Crystal record: MnNi3Al4 (P4/mmm)

The starting structure is that of NiAl (Pm-3m), with 1/4 of the Ni replaced by Mn in one ordered arrangement.

Method
The geometry is from PBEsol (VASP, 500 eV cutoff) under symmetry constraints. Values from the machine-learned potential MACE-MPA-0 follow a separate relaxation.

Computing times, on virtual CPUs of a shared server
Method | k-points | One run
PBEsol (VASP) | 14×14×3 | 4.5 min on 2 CPUs
r2SCAN (VASP) | 14×14×3 | 2.5 min on 16 CPUs
MACE-MPA-0 | n/a | under 1 s on 1 CPU
One run is the wall time to compute the 8-atom cell from scratch, at fixed geometry with those k-points, plus any analysis of its bands, orbitals and charges, which differs between methods.

The density of states is a broadened average over interpolated bands, and can be 20% or more from the value at the Fermi level itself. The formation energy's elemental references include antiferromagnetic fcc Mn. Bulk MnNi3Al4 was computed with parallel spins. At its relaxed geometry under PBEsol, the lower of two antiparallel starts ends within 15 meV per magnetic atom, so the true order is left open.

Properties
Property | PBEsol | MACE-MPA-0
Formation energy (eV/atom) | −0.574 | −0.565
Bulk modulus (GPa) | 164 | 142
Density of states within 0.4 eV of E_F (states/eV per atom) | 0.47 | n/a
Shear modulus (GPa) | 84 | 65

Stability
At 0 K, PBEsol finds no imaginary vibration at the zone centre.

Structure
data_MnNi3Al4
_symmetry_space_group_name_H-M 'P4/mmm'
_symmetry_Int_Tables_number 123
_cell_length_a 2.818
_cell_length_b 2.818
_cell_length_c 12.025
_cell_angle_alpha 90
_cell_angle_beta 90
_cell_angle_gamma 90
loop_
_atom_site_label
_atom_site_fract_x
_atom_site_fract_y
_atom_site_fract_z
Al1 0.5 0.5 0.3783
Al2 0.5 0.5 0.1338
Mn1 0 0 0
Ni1 0 0 0.2557
Ni2 0 0 0.5